Relaxed structures: W2MoSi6

In W2MoSi6, every Mo atom was replaced by V, Nb, Hf or Ta. Each began in the structure of W2MoSi6, and the atoms and the lattice relaxed within its symmetry.

W2HfSi6 (C2/m), held on the lattice of W2MoSi6, relaxed in PBE (Quantum ESPRESSO):
{"group": "C2/m", "cell": {"a": 8.498, "b": 3.227, "c": 9.672, "beta": 112.3}, "sites": [["Hf", "2a", 0, 0, 0], ["Si", "4i", 0.1639, 0.5, 0.8746], ["Si", "4i", 0.1676, 0.5, 0.5558], ["Si", "4i", 0.1683, 0.5, 0.2296], ["W", "4i", 0.0016, 0, 0.3395]]}
